Relaxed structures: Zr3CuAu2Ga3Sn3

Biaxial strain was applied to Zr3CuAu2Ga3Sn3 in the (010) plane. Positive strain is tensile. Indices refer to the conventional cell of the ordered crystal (P-1). The atoms and the rest of the lattice relaxed, so that the only stress is the imposed one.

Zr3CuAu2Ga3Sn3 (P-1), relaxed in r2SCAN:
{"group": "P-1", "cell": {"a": 5.835, "b": 6.016, "c": 7.308, "alpha": 85.82, "beta": 88.6, "gamma": 61.93}, "sites": [["Au", "2i", 0.1595, 0.1757, 0.3455], ["Cu", "1e", 0.5, 0.5, 0], ["Ga", "1d", 0.5, 0, 0], ["Ga", "2i", 0.1644, 0.6699, 0.332], ["Sn", "1c", 0, 0.5, 0], ["Sn", "2i", 0.3433, 0.8248, 0.6743], ["Zr", "1a", 0, 0, 0], ["Zr", "2i", 0.342, 0.3302, 0.674]]}

Zr3CuAu2Ga3Sn3 (P-1), relaxed in HISS:
{"group": "P-1", "cell": {"a": 5.846, "b": 5.984, "c": 7.279, "alpha": 86.35, "beta": 88.35, "gamma": 61.77}, "sites": [["Au", "2i", 0.161, 0.1739, 0.3443], ["Cu", "1e", 0.5, 0.5, 0], ["Ga", "1d", 0.5, 0, 0], ["Ga", "2i", 0.1652, 0.6696, 0.3321], ["Sn", "1c", 0, 0.5, 0], ["Sn", "2i", 0.3418, 0.826, 0.673], ["Zr", "1a", 0, 0, 0], ["Zr", "2i", 0.3404, 0.3307, 0.673]]}

Zr3CuAu2Ga3Sn3 (P-1), -1% biaxial strain in the (010) plane, relaxed in r2SCAN:
{"group": "P-1", "cell": {"a": 5.777, "b": 6.073, "c": 7.235, "alpha": 85.81, "beta": 88.59, "gamma": 62.12}, "sites": [["Au", "2i", 0.1599, 0.174, 0.345], ["Cu", "1e", 0.5, 0.5, 0], ["Ga", "1d", 0.5, 0, 0], ["Ga", "2i", 0.1648, 0.669, 0.3314], ["Sn", "1c", 0, 0.5, 0], ["Sn", "2i", 0.3431, 0.8243, 0.6741], ["Zr", "1a", 0, 0, 0], ["Zr", "2i", 0.3415, 0.3304, 0.6738]]}

Zr3CuAu2Ga3Sn3 (P-1), -1% biaxial strain in the (010) plane, relaxed in PBEsol:
{"group": "P-1", "cell": {"a": 5.73, "b": 6.011, "c": 7.183, "alpha": 85.74, "beta": 88.52, "gamma": 62.28}, "sites": [["Au", "2i", 0.1593, 0.1727, 0.3443], ["Cu", "1e", 0.5, 0.5, 0], ["Ga", "1d", 0.5, 0, 0], ["Ga", "2i", 0.1638, 0.6701, 0.3322], ["Sn", "1c", 0, 0.5, 0], ["Sn", "2i", 0.3446, 0.8236, 0.6746], ["Zr", "1a", 0, 0, 0], ["Zr", "2i", 0.3413, 0.3303, 0.6735]]}

Zr3CuAu2Ga3Sn3 (P-1), -1% biaxial strain in the (010) plane, relaxed in HSE06:
{"group": "P-1", "cell": {"a": 5.802, "b": 6.048, "c": 7.227, "alpha": 86.26, "beta": 88.24, "gamma": 62.04}, "sites": [["Au", "2i", 0.161, 0.1729, 0.3438], ["Cu", "1e", 0.5, 0.5, 0], ["Ga", "1d", 0.5, 0, 0], ["Ga", "2i", 0.1653, 0.6694, 0.3316], ["Sn", "1c", 0, 0.5, 0], ["Sn", "2i", 0.3421, 0.8253, 0.673], ["Zr", "1a", 0, 0, 0], ["Zr", "2i", 0.3399, 0.3309, 0.6729]]}

Zr3CuAu2Ga3Sn3 (P-1), -1% biaxial strain in the (010) plane, relaxed in HISS:
{"group": "P-1", "cell": {"a": 5.788, "b": 6.034, "c": 7.206, "alpha": 86.36, "beta": 88.36, "gamma": 61.95}, "sites": [["Au", "2i", 0.1611, 0.1727, 0.344], ["Cu", "1e", 0.5, 0.5, 0], ["Ga", "1d", 0.5, 0, 0], ["Ga", "2i", 0.1654, 0.6691, 0.3317], ["Sn", "1c", 0, 0.5, 0], ["Sn", "2i", 0.3421, 0.8254, 0.6729], ["Zr", "1a", 0, 0, 0], ["Zr", "2i", 0.3399, 0.331, 0.673]]}

Zr3CuAu2Ga3Sn3 (P-1), -2% biaxial strain in the (010) plane, relaxed in r2SCAN:
{"group": "P-1", "cell": {"a": 5.719, "b": 6.14, "c": 7.162, "alpha": 93.06, "beta": 91.41, "gamma": 117.66}, "sites": [["Au", "2i", 0.3333, 0.1728, 0.6552], ["Cu", "1c", 0, 0.5, 0], ["Ga", "1d", 0.5, 0, 0], ["Ga", "2i", 0.1672, 0.3326, 0.3305], ["Sn", "1e", 0.5, 0.5, 0], ["Sn", "2i", 0.1668, 0.8241, 0.326], ["Zr", "1a", 0, 0, 0], ["Zr", "2i", 0.3279, 0.669, 0.6735]]}

Zr3CuAu2Ga3Sn3 (P-1), -2% biaxial strain in the (010) plane, relaxed in PBEsol:
{"group": "P-1", "cell": {"a": 5.672, "b": 6.081, "c": 7.11, "alpha": 85.53, "beta": 88.52, "gamma": 62.36}, "sites": [["Au", "2i", 0.1603, 0.1711, 0.3439], ["Cu", "1e", 0.5, 0.5, 0], ["Ga", "1d", 0.5, 0, 0], ["Ga", "2i", 0.1645, 0.6688, 0.3314], ["Sn", "1c", 0, 0.5, 0], ["Sn", "2i", 0.3442, 0.8234, 0.6745], ["Zr", "1a", 0, 0, 0], ["Zr", "2i", 0.3405, 0.3312, 0.673]]}

Zr3CuAu2Ga3Sn3 (P-1), -2% biaxial strain in the (010) plane, relaxed in HSE06:
{"group": "P-1", "cell": {"a": 5.744, "b": 6.128, "c": 7.154, "alpha": 92.29, "beta": 91.76, "gamma": 117.94}, "sites": [["Au", "2i", 0.3333, 0.1719, 0.6562], ["Cu", "1c", 0, 0.5, 0], ["Ga", "1d", 0.5, 0, 0], ["Ga", "2i", 0.1659, 0.3317, 0.3308], ["Sn", "1e", 0.5, 0.5, 0], ["Sn", "2i", 0.1669, 0.8251, 0.3271], ["Zr", "1a", 0, 0, 0], ["Zr", "2i", 0.3288, 0.6684, 0.6728]]}

Zr3CuAu2Ga3Sn3 (P-1), -2% biaxial strain in the (010) plane, relaxed in HISS:
{"group": "P-1", "cell": {"a": 5.73, "b": 6.106, "c": 7.133, "alpha": 92.32, "beta": 91.64, "gamma": 117.86}, "sites": [["Au", "2i", 0.3332, 0.1718, 0.656], ["Cu", "1c", 0, 0.5, 0], ["Ga", "1d", 0.5, 0, 0], ["Ga", "2i", 0.1663, 0.3322, 0.3308], ["Sn", "1e", 0.5, 0.5, 0], ["Sn", "2i", 0.167, 0.8254, 0.3273], ["Zr", "1a", 0, 0, 0], ["Zr", "2i", 0.3286, 0.6683, 0.6729]]}

Zr3CuAu2Ga3Sn3 (P-1), -3% biaxial strain in the (010) plane, relaxed in r2SCAN:
{"group": "P-1", "cell": {"a": 5.661, "b": 6.169, "c": 7.089, "alpha": 93.37, "beta": 91.41, "gamma": 116.69}, "sites": [["Au", "2i", 0.3325, 0.171, 0.6558], ["Cu", "1c", 0, 0.5, 0], ["Ga", "1d", 0.5, 0, 0], ["Ga", "2i", 0.1679, 0.3339, 0.3299], ["Sn", "1e", 0.5, 0.5, 0], ["Sn", "2i", 0.166, 0.8236, 0.326], ["Zr", "1a", 0, 0, 0], ["Zr", "2i", 0.3279, 0.6684, 0.673]]}

Zr3CuAu2Ga3Sn3 (P-1), -3% biaxial strain in the (010) plane, relaxed in PBEsol:
{"group": "P-1", "cell": {"a": 5.614, "b": 6.122, "c": 7.038, "alpha": 93.39, "beta": 91.48, "gamma": 116.98}, "sites": [["Au", "2i", 0.3309, 0.1698, 0.6564], ["Cu", "1c", 0, 0.5, 0], ["Ga", "1d", 0.5, 0, 0], ["Ga", "2i", 0.1674, 0.3323, 0.3308], ["Sn", "1e", 0.5, 0.5, 0], ["Sn", "2i", 0.1669, 0.823, 0.3254], ["Zr", "1a", 0, 0, 0], ["Zr", "2i", 0.328, 0.6683, 0.6727]]}

Zr3CuAu2Ga3Sn3 (P-1), -3% biaxial strain in the (010) plane, relaxed in HSE06:
{"group": "P-1", "cell": {"a": 5.686, "b": 6.152, "c": 7.08, "alpha": 92.62, "beta": 91.76, "gamma": 116.9}, "sites": [["Au", "2i", 0.3327, 0.1705, 0.6565], ["Cu", "1c", 0, 0.5, 0], ["Ga", "1d", 0.5, 0, 0], ["Ga", "2i", 0.1667, 0.3328, 0.3302], ["Sn", "1e", 0.5, 0.5, 0], ["Sn", "2i", 0.1664, 0.825, 0.3271], ["Zr", "1a", 0, 0, 0], ["Zr", "2i", 0.3284, 0.6677, 0.6724]]}

Zr3CuAu2Ga3Sn3 (P-1), -3% biaxial strain in the (010) plane, relaxed in HISS:
{"group": "P-1", "cell": {"a": 5.672, "b": 6.13, "c": 7.059, "alpha": 92.63, "beta": 91.64, "gamma": 116.82}, "sites": [["Au", "2i", 0.3327, 0.1706, 0.6562], ["Cu", "1c", 0, 0.5, 0], ["Ga", "1d", 0.5, 0, 0], ["Ga", "2i", 0.1671, 0.3334, 0.3303], ["Sn", "1e", 0.5, 0.5, 0], ["Sn", "2i", 0.1666, 0.8253, 0.3273], ["Zr", "1a", 0, 0, 0], ["Zr", "2i", 0.3283, 0.6676, 0.6726]]}

Zr3CuAu2Ga3Sn3 (P-1), -3% biaxial strain in the (010) plane, other dimensions held, relaxed in r2SCAN:
{"group": "P-1", "cell": {"a": 5.66, "b": 5.975, "c": 7.089, "alpha": 85.93, "beta": 88.59, "gamma": 62.64}, "sites": [["Au", "2i", 0.1598, 0.1718, 0.3443], ["Cu", "1e", 0.5, 0.5, 0], ["Ga", "1d", 0.5, 0, 0], ["Ga", "2i", 0.1647, 0.6682, 0.3313], ["Sn", "1c", 0, 0.5, 0], ["Sn", "2i", 0.3442, 0.8237, 0.6746], ["Zr", "1a", 0, 0, 0], ["Zr", "2i", 0.3413, 0.3307, 0.6739]]}

Zr3CuAu2Ga3Sn3 (P-1), -3% biaxial strain in the (010) plane, other dimensions held, relaxed in PBEsol:
{"group": "P-1", "cell": {"a": 5.614, "b": 5.921, "c": 7.038, "alpha": 85.89, "beta": 88.52, "gamma": 62.76}, "sites": [["Au", "2i", 0.1592, 0.1709, 0.344], ["Cu", "1e", 0.5, 0.5, 0], ["Ga", "1d", 0.5, 0, 0], ["Ga", "2i", 0.164, 0.669, 0.3317], ["Sn", "1c", 0, 0.5, 0], ["Sn", "2i", 0.3454, 0.8231, 0.6749], ["Zr", "1a", 0, 0, 0], ["Zr", "2i", 0.3412, 0.3306, 0.6737]]}

Zr3CuAu2Ga3Sn3 (P-1), -3% biaxial strain in the (010) plane, other dimensions held, relaxed in HSE06:
{"group": "P-1", "cell": {"a": 5.685, "b": 5.956, "c": 7.081, "alpha": 86.37, "beta": 88.24, "gamma": 62.57}, "sites": [["Au", "2i", 0.1607, 0.1712, 0.3434], ["Cu", "1e", 0.5, 0.5, 0], ["Ga", "1d", 0.5, 0, 0], ["Ga", "2i", 0.1653, 0.6686, 0.3314], ["Sn", "1c", 0, 0.5, 0], ["Sn", "2i", 0.343, 0.8247, 0.6734], ["Zr", "1a", 0, 0, 0], ["Zr", "2i", 0.34, 0.3312, 0.6732]]}

Zr3CuAu2Ga3Sn3 (P-1), -3% biaxial strain in the (010) plane, other dimensions held, relaxed in HISS:
{"group": "P-1", "cell": {"a": 5.671, "b": 5.944, "c": 7.06, "alpha": 86.45, "beta": 88.36, "gamma": 62.48}, "sites": [["Au", "2i", 0.1608, 0.171, 0.3436], ["Cu", "1e", 0.5, 0.5, 0], ["Ga", "1d", 0.5, 0, 0], ["Ga", "2i", 0.1654, 0.6683, 0.3315], ["Sn", "1c", 0, 0.5, 0], ["Sn", "2i", 0.343, 0.8248, 0.6734], ["Zr", "1a", 0, 0, 0], ["Zr", "2i", 0.34, 0.3313, 0.6733]]}
